Relaxed structures: HfPtS4

Biaxial strain was applied to HfPtS4 in the (0001) plane. Positive strain is tensile. The atoms and the rest of the lattice relaxed, so that the only stress is the imposed one.

HfPtS4 (P-3m1), relaxed in HSE06+D3 (VASP):
{"group": "P-3m1", "cell": {"a": 3.564, "c": 11.274}, "sites": [["Hf", "1a", 0, 0, 0], ["Pt", "1b", 0, 0, 0.5], ["S", "2d", "1/3", "2/3", 0.1292], ["S", "2d", "1/3", "2/3", 0.6058]]}

HfPtS4 (P-3m1), relaxed in optB88-vdW (CP2K):
{"group": "P-3m1", "cell": {"a": 3.606, "c": 11.11}, "sites": [["Hf", "1a", 0, 0, 0], ["Pt", "1b", 0, 0, 0.5], ["S", "2d", "1/3", "2/3", 0.1316], ["S", "2d", "1/3", "2/3", 0.6119]]}

HfPtS4 (P-3m1), -2% biaxial strain in the (0001) plane, relaxed in HSE06+D3 (VASP):
{"group": "P-3m1", "cell": {"a": 3.493, "c": 11.445}, "sites": [["Hf", "1a", 0, 0, 0], ["Pt", "1b", 0, 0, 0.5], ["S", "2d", "1/3", "2/3", 0.1299], ["S", "2d", "1/3", "2/3", 0.6077]]}

HfPtS4 (P-3m1), -2% biaxial strain in the (0001) plane, relaxed in rVV10 (VASP):
{"group": "P-3m1", "cell": {"a": 3.563, "c": 11.241}, "sites": [["Hf", "1a", 0, 0, 0], ["Pt", "1b", 0, 0, 0.5], ["S", "2d", "1/3", "2/3", 0.1335], ["S", "2d", "1/3", "2/3", 0.6134]]}

HfPtS4 (P-3m1), -2% biaxial strain in the (0001) plane, relaxed in r2SCAN+D3(BJ) (our DFT code):
{"group": "P-3m1", "cell": {"a": 3.508, "c": 11.292}, "sites": [["Hf", "1a", 0, 0, 0], ["Pt", "1b", 0, 0, 0.5], ["S", "2d", "1/3", "2/3", 0.1319], ["S", "2d", "1/3", "2/3", 0.6106]]}

HfPtS4 (P-3m1), -2% biaxial strain in the (0001) plane, relaxed in LDA (our DFT code):
{"group": "P-3m1", "cell": {"a": 3.47, "c": 10.759}, "sites": [["Hf", "1a", 0, 0, 0], ["Pt", "1b", 0, 0, 0.5], ["S", "2d", "1/3", "2/3", 0.1383], ["S", "2d", "1/3", "2/3", 0.615]]}

HfPtS4 (P-3m1), -2% biaxial strain in the (0001) plane, relaxed in optB88-vdW (CP2K):
{"group": "P-3m1", "cell": {"a": 3.534, "c": 11.304}, "sites": [["Hf", "1a", 0, 0, 0], ["Pt", "1b", 0, 0, 0.5], ["S", "2d", "1/3", "2/3", 0.1321], ["S", "2d", "1/3", "2/3", 0.6134]]}

HfPtS4 (P-3m1), -1% biaxial strain in the (0001) plane, relaxed in HSE06+D3 (VASP):
{"group": "P-3m1", "cell": {"a": 3.529, "c": 11.36}, "sites": [["Hf", "1a", 0, 0, 0], ["Pt", "1b", 0, 0, 0.5], ["S", "2d", "1/3", "2/3", 0.1296], ["S", "2d", "1/3", "2/3", 0.6067]]}

HfPtS4 (P-3m1), -1% biaxial strain in the (0001) plane, relaxed in rVV10 (VASP):
{"group": "P-3m1", "cell": {"a": 3.599, "c": 11.145}, "sites": [["Hf", "1a", 0, 0, 0], ["Pt", "1b", 0, 0, 0.5], ["S", "2d", "1/3", "2/3", 0.1332], ["S", "2d", "1/3", "2/3", 0.6127]]}

HfPtS4 (P-3m1), -1% biaxial strain in the (0001) plane, relaxed in r2SCAN+D3(BJ) (our DFT code):
{"group": "P-3m1", "cell": {"a": 3.544, "c": 11.203}, "sites": [["Hf", "1a", 0, 0, 0], ["Pt", "1b", 0, 0, 0.5], ["S", "2d", "1/3", "2/3", 0.1316], ["S", "2d", "1/3", "2/3", 0.6097]]}

HfPtS4 (P-3m1), -1% biaxial strain in the (0001) plane, relaxed in LDA (our DFT code):
{"group": "P-3m1", "cell": {"a": 3.506, "c": 10.678}, "sites": [["Hf", "1a", 0, 0, 0], ["Pt", "1b", 0, 0, 0.5], ["S", "2d", "1/3", "2/3", 0.1379], ["S", "2d", "1/3", "2/3", 0.6139]]}

HfPtS4 (P-3m1), -1% biaxial strain in the (0001) plane, relaxed in optB88-vdW (CP2K):
{"group": "P-3m1", "cell": {"a": 3.57, "c": 11.208}, "sites": [["Hf", "1a", 0, 0, 0], ["Pt", "1b", 0, 0, 0.5], ["S", "2d", "1/3", "2/3", 0.1319], ["S", "2d", "1/3", "2/3", 0.6126]]}

HfPtS4 (P-3m1), +1% biaxial strain in the (0001) plane, relaxed in HSE06+D3 (VASP):
{"group": "P-3m1", "cell": {"a": 3.6, "c": 11.185}, "sites": [["Hf", "1a", 0, 0, 0], ["Pt", "1b", 0, 0, 0.5], ["S", "2d", "1/3", "2/3", 0.1288], ["S", "2d", "1/3", "2/3", 0.6049]]}

HfPtS4 (P-3m1), +1% biaxial strain in the (0001) plane, relaxed in rVV10 (VASP):
{"group": "P-3m1", "cell": {"a": 3.672, "c": 10.953}, "sites": [["Hf", "1a", 0, 0, 0], ["Pt", "1b", 0, 0, 0.5], ["S", "2d", "1/3", "2/3", 0.1326], ["S", "2d", "1/3", "2/3", 0.6112]]}

HfPtS4 (P-3m1), +1% biaxial strain in the (0001) plane, relaxed in r2SCAN+D3(BJ) (our DFT code):
{"group": "P-3m1", "cell": {"a": 3.616, "c": 11.024}, "sites": [["Hf", "1a", 0, 0, 0], ["Pt", "1b", 0, 0, 0.5], ["S", "2d", "1/3", "2/3", 0.1308], ["S", "2d", "1/3", "2/3", 0.608]]}

HfPtS4 (P-3m1), +1% biaxial strain in the (0001) plane, relaxed in LDA (our DFT code):
{"group": "P-3m1", "cell": {"a": 3.577, "c": 10.512}, "sites": [["Hf", "1a", 0, 0, 0], ["Pt", "1b", 0, 0, 0.5], ["S", "2d", "1/3", "2/3", 0.137], ["S", "2d", "1/3", "2/3", 0.6118]]}

HfPtS4 (P-3m1), +1% biaxial strain in the (0001) plane, relaxed in optB88-vdW (CP2K):
{"group": "P-3m1", "cell": {"a": 3.643, "c": 11.013}, "sites": [["Hf", "1a", 0, 0, 0], ["Pt", "1b", 0, 0, 0.5], ["S", "2d", "1/3", "2/3", 0.1313], ["S", "2d", "1/3", "2/3", 0.6112]]}

HfPtS4 (P-3m1), +2% biaxial strain in the (0001) plane, relaxed in HSE06+D3 (VASP):
{"group": "P-3m1", "cell": {"a": 3.636, "c": 11.102}, "sites": [["Hf", "1a", 0, 0, 0], ["Pt", "1b", 0, 0, 0.5], ["S", "2d", "1/3", "2/3", 0.1283], ["S", "2d", "1/3", "2/3", 0.604]]}

HfPtS4 (P-3m1), +2% biaxial strain in the (0001) plane, relaxed in rVV10 (VASP):
{"group": "P-3m1", "cell": {"a": 3.708, "c": 10.855}, "sites": [["Hf", "1a", 0, 0, 0], ["Pt", "1b", 0, 0, 0.5], ["S", "2d", "1/3", "2/3", 0.1322], ["S", "2d", "1/3", "2/3", 0.6105]]}

HfPtS4 (P-3m1), +2% biaxial strain in the (0001) plane, relaxed in r2SCAN+D3(BJ) (our DFT code):
{"group": "P-3m1", "cell": {"a": 3.651, "c": 10.933}, "sites": [["Hf", "1a", 0, 0, 0], ["Pt", "1b", 0, 0, 0.5], ["S", "2d", "1/3", "2/3", 0.1305], ["S", "2d", "1/3", "2/3", 0.6071]]}

HfPtS4 (P-3m1), +2% biaxial strain in the (0001) plane, relaxed in LDA (our DFT code):
{"group": "P-3m1", "cell": {"a": 3.612, "c": 10.429}, "sites": [["Hf", "1a", 0, 0, 0], ["Pt", "1b", 0, 0, 0.5], ["S", "2d", "1/3", "2/3", 0.1364], ["S", "2d", "1/3", "2/3", 0.6107]]}

HfPtS4 (P-3m1), +2% biaxial strain in the (0001) plane, relaxed in optB88-vdW (CP2K):
{"group": "P-3m1", "cell": {"a": 3.679, "c": 10.915}, "sites": [["Hf", "1a", 0, 0, 0], ["Pt", "1b", 0, 0, 0.5], ["S", "2d", "1/3", "2/3", 0.131], ["S", "2d", "1/3", "2/3", 0.6106]]}

HfPtS4 (P-3m1), +2% biaxial strain in the (0001) plane, other dimensions held, relaxed in HSE06+D3 (VASP):
{"group": "P-3m1", "cell": {"a": 3.636, "c": 11.255}, "sites": [["Hf", "1a", 0, 0, 0], ["Pt", "1b", 0, 0, 0.5], ["S", "2d", "1/3", "2/3", 0.1267], ["S", "2d", "1/3", "2/3", 0.6027]]}

HfPtS4 (P-3m1), +2% biaxial strain in the (0001) plane, other dimensions held, relaxed in rVV10 (VASP):
{"group": "P-3m1", "cell": {"a": 3.708, "c": 11.049}, "sites": [["Hf", "1a", 0, 0, 0], ["Pt", "1b", 0, 0, 0.5], ["S", "2d", "1/3", "2/3", 0.1302], ["S", "2d", "1/3", "2/3", 0.6089]]}

HfPtS4 (P-3m1), +2% biaxial strain in the (0001) plane, other dimensions held, relaxed in r2SCAN+D3(BJ) (our DFT code):
{"group": "P-3m1", "cell": {"a": 3.651, "c": 11.114}, "sites": [["Hf", "1a", 0, 0, 0], ["Pt", "1b", 0, 0, 0.5], ["S", "2d", "1/3", "2/3", 0.1285], ["S", "2d", "1/3", "2/3", 0.6057]]}

HfPtS4 (P-3m1), +2% biaxial strain in the (0001) plane, other dimensions held, relaxed in LDA (our DFT code):
{"group": "P-3m1", "cell": {"a": 3.612, "c": 10.596}, "sites": [["Hf", "1a", 0, 0, 0], ["Pt", "1b", 0, 0, 0.5], ["S", "2d", "1/3", "2/3", 0.1344], ["S", "2d", "1/3", "2/3", 0.6092]]}

HfPtS4 (P-3m1), +2% biaxial strain in the (0001) plane, other dimensions held, relaxed in optB88-vdW (CP2K):
{"group": "P-3m1", "cell": {"a": 3.679, "c": 11.111}, "sites": [["Hf", "1a", 0, 0, 0], ["Pt", "1b", 0, 0, 0.5], ["S", "2d", "1/3", "2/3", 0.129], ["S", "2d", "1/3", "2/3", 0.6089]]}
